Relaxed structures: TiHfCN

One point defect at a time was put into TiHfCN: C-on-N antisite; Hf-on-Ti antisite; Hf vacancy. The perfect cell has 28 atoms. Its lattice was held, and the atoms relaxed.

A neutral C-on-N antisite in TiHfCN (R3m), 28-atom cell, relaxed in r2SCAN (VASP):
{"group": "R3", "cell": {"a": 8.321, "c": 15.351}, "sites": [["C", "3a", 0, 0, 0.1384], ["C", "3a", 0, 0, 0.6466], ["C", "9b", 0.0486, 0.2384, 0.3136], ["C", "9b", 0.143, 0.7151, 0.6465], ["Hf", "3a", 0, 0, 0.8933], ["Hf", "9b", 0.0475, 0.2381, 0.5601], ["Hf", "9b", 0.1433, 0.715, 0.8926], ["N", "9b", 0.0465, 0.2365, 0.8074], ["N", "9b", 0.1433, 0.7133, 0.1404], ["Ti", "3a", 0, 0, 0.3908], ["Ti", "9b", 0.0483, 0.2365, 0.0587], ["Ti", "9b", 0.1437, 0.7156, 0.391]]}

A neutral C-on-N antisite in TiHfCN (R3m), 28-atom cell, relaxed in PBEsol (VASP):
{"group": "R3", "cell": {"a": 8.267, "c": 15.239}, "sites": [["C", "3a", 0, 0, 0.138], ["C", "3a", 0, 0, 0.647], ["C", "9b", 0.0485, 0.2384, 0.314], ["C", "9b", 0.143, 0.715, 0.647], ["Hf", "3a", 0, 0, 0.8931], ["Hf", "9b", 0.0474, 0.238, 0.5598], ["Hf", "9b", 0.143, 0.7149, 0.8926], ["N", "9b", 0.0467, 0.2368, 0.8067], ["N", "9b", 0.1432, 0.7135, 0.1397], ["Ti", "3a", 0, 0, 0.3914], ["Ti", "9b", 0.0482, 0.2372, 0.0589], ["Ti", "9b", 0.1435, 0.7153, 0.3915]]}

A neutral Hf-on-Ti antisite in TiHfCN (R3m), 28-atom cell, relaxed in r2SCAN (VASP):
{"group": "R3", "cell": {"a": 8.321, "c": 15.351}, "sites": [["C", "3a", 0, 0, 0.3609], ["C", "9b", 0.0487, 0.2425, 0.0263], ["C", "9b", 0.143, 0.7138, 0.3608], ["Hf", "3a", 0, 0, 0.1077], ["Hf", "3a", 0, 0, 0.6074], ["Hf", "9b", 0.0492, 0.2397, 0.2752], ["Hf", "9b", 0.1424, 0.7147, 0.607], ["N", "3a", 0, 0, 0.8543], ["N", "9b", 0.0479, 0.2377, 0.5214], ["N", "9b", 0.1411, 0.7158, 0.8557], ["Ti", "9b", 0.0451, 0.235, 0.7716], ["Ti", "9b", 0.1447, 0.7132, 0.1051]]}

A neutral Hf-on-Ti antisite in TiHfCN (R3m), 28-atom cell, relaxed in PBEsol (VASP):
{"group": "R3", "cell": {"a": 8.267, "c": 15.239}, "sites": [["C", "3a", 0, 0, 0.3613], ["C", "9b", 0.049, 0.2432, 0.0267], ["C", "9b", 0.1429, 0.7137, 0.3613], ["Hf", "3a", 0, 0, 0.1079], ["Hf", "3a", 0, 0, 0.6072], ["Hf", "9b", 0.0495, 0.2396, 0.2748], ["Hf", "9b", 0.1428, 0.7149, 0.6069], ["N", "3a", 0, 0, 0.8537], ["N", "9b", 0.0477, 0.2376, 0.5207], ["N", "9b", 0.1404, 0.716, 0.8552], ["Ti", "9b", 0.0452, 0.2353, 0.7721], ["Ti", "9b", 0.1445, 0.7131, 0.1056]]}

A neutral Hf vacancy in TiHfCN (R3m), 28-atom cell, relaxed in r2SCAN (VASP):
{"group": "R3", "cell": {"a": 8.321, "c": 15.351}, "sites": [["C", "3a", 0, 0, 0.648], ["C", "9b", 0.0451, 0.2368, 0.3128], ["C", "9b", 0.1369, 0.7168, 0.6497], ["Hf", "9b", 0.0503, 0.2449, 0.5594], ["Hf", "9b", 0.1391, 0.7183, 0.8931], ["N", "3a", 0, 0, 0.1382], ["N", "9b", 0.0503, 0.2512, 0.8028], ["N", "9b", 0.1397, 0.7094, 0.1421], ["Ti", "3a", 0, 0, 0.3913], ["Ti", "9b", 0.0439, 0.2297, 0.0547], ["Ti", "9b", 0.1487, 0.7135, 0.3954]]}
